Crystal record: CuIn2SbSe2 (I-4m2)

This crystal was built from CuIn2AsSe2 (I-4m2) by replacing As by Sb.

Method
Our DFT code relaxed the cell in r2SCAN, with our DFT code's soft PAW datasets, plane waves to 500 eV, Gaussian smearing of 0.02 eV. A copy was also relaxed with the hybrid HSE06 (VASP), PBEsol (our DFT code) and the machine-learned potential MACE-MPA-0.

Computing times, on virtual CPUs of a shared AMD EPYC server
Method | k-points | One run
r2SCAN (our DFT code) | 6×6×6 | 79 s on 1 CPU
PBEsol (our DFT code) | 6×6×6 | 37 s on 1 CPU
r2SCAN+SOC (our DFT code) | 6×6×6 | 2.3 min on 2 CPUs
PBEsol0 (our DFT code) | 4×4×4 | 1.8 min on 2 CPUs
HSE06 (VASP) | 4×4×4 | not given
MACE-MPA-0 | n/a | under 1 s on 1 CPU
One run is the wall time to compute the 6-atom cell from scratch, at fixed geometry with those k-points, plus any analysis of its bands, orbitals and charges, which differs between methods. Semilocal runs correct the energies, forces and stresses of PBEsol0 (our DFT code) and HSE06 (VASP) for a coarse k-mesh, and a single run's time leaves them out.

Spin-orbit coupling is left out of the properties listed below, though the crystal holds Sb. The HSE06 k-mesh is coarse, which can put its gap about 0.1 eV off.

Structure
The crystal is tetragonal (I-4m2). Its primitive cell in fractional coordinates:
a, b, c = 4.353, 4.353, 9.371 Å; α, β, γ = 103.43°, 76.57°, 90°
Cu 0 0 0
Sb 0.25 0.25 0.5
Se 0.5654 0.9346 0.8693
Se 0.9346 0.5654 0.1307
In 0.3476 0.6524 0.3047
In 0.6524 0.3476 0.6953

In has 2 Sb at 2.78 and 2 Se at 2.67 Å; Cu has 4 Se at 2.47 Å.

Properties
Property | r2SCAN | HSE06 | PBEsol | MACE-MPA-0
Band gap (eV) | 0.00 | 0.26 | 0.00 | n/a
Formation energy (eV/atom) | −0.398 | −0.423 | −0.242 | −0.315
Volume per atom (Å³) | 27.96 | 28.05 | 27.38 | 28.89
Bulk modulus (GPa) | 53 | n/a | 54 | 46
Shear modulus (GPa) | 21 | n/a | 20 | 18
Debye temperature from elasticity (K) | 213 | n/a | 204 | 195
Highest TO phonon at Γ (cm⁻¹) | n/a | n/a | 199 | 188

It has no band gap in r2SCAN. The hybrid PBEsol0 in our DFT code disagrees on the band gap, giving 0.85 eV.

Stability
At 0 K, PBEsol finds no imaginary vibration at the zone centre.